SrCa3P2 (R-3m)

SrCa3P2 was modelled from Sr2P (R-3m) by replacing 75% of the Sr by Ca in an ordered pattern.

How was it computed?
We optimised the atoms and lattice with plane-wave r2SCAN+D3(BJ), keeping the symmetry. For comparison we relaxed it with the hybrid HSE06+D3(BJ) and rVV10.

Computing times, on virtual CPUs of a shared AMD EPYC server
Method | k-points | One run
r2SCAN+D3(BJ) | 4×4×4 | 48 s on 1 CPU
rVV10 | 4×4×4 | 22 s on 1 CPU
r2SCAN+rVV10 | 4×4×4 | 45 s on 1 CPU
HISS | 4×4×4 | 48 s on 4 CPUs
HSE06+D3(BJ) | 4×4×4 | 50 s on 4 CPUs
One run is the wall time to compute the 12-atom cell from scratch, at fixed geometry with those k-points, plus any analysis of its bands, orbitals and charges, which differs between methods.

The formation energy's elemental references include orthorhombic P. HSE06+D3(BJ): In tests on layered crystals, this functional made a layer's own lattice about 1% too small, and put the layers about 3% too close. HSE06+D3(BJ) tends to make a metal's bands too wide and its moments too large, so a GGA is often nearer to measurement. The density of states is a broadened average over interpolated bands, and can be 20% or more from the value at the Fermi level itself.

What does the calculation predict?
Formation energy (eV/atom): r2SCAN+D3(BJ) gives −1.007, HSE06+D3(BJ) gives −0.929, rVV10 gives −0.880
Volume per atom (Å³): r2SCAN+D3(BJ) gives 36.05, HSE06+D3(BJ) gives 34.43, rVV10 gives 36.02
Bulk modulus (GPa): HSE06+D3(BJ) gives 22, rVV10 gives 20
Density of states within 0.4 eV of E_F (states/eV per atom): r2SCAN+D3(BJ) gives 0.46, HSE06+D3(BJ) gives 0.42, rVV10 gives 0.56
Shear modulus (GPa): HSE06+D3(BJ) gives 12, rVV10 gives 10
Debye temperature from elasticity (K): HSE06+D3(BJ) gives 243, rVV10 gives 225

It has no band gap in r2SCAN+D3(BJ). It has none in HISS or HSE06+D3(BJ) either.

What is known of its stability?
At 0 K, r2SCAN+D3(BJ) finds no imaginary vibration at the zone centre.

Where are the atoms?
{"space_group": "R-3m (No. 166, hexagonal axes)", "abc_angstrom": [8.495, 8.495, 20.765], "angles": [90, 90, 120], "sites": [["P", "9e", 0, 0.5, 0], ["P", "3a", 0, 0, 0], ["Ca", "18h", 0.1688, 0.3376, 0.0677], ["Sr", "6c", 0, 0, 0.2518]]}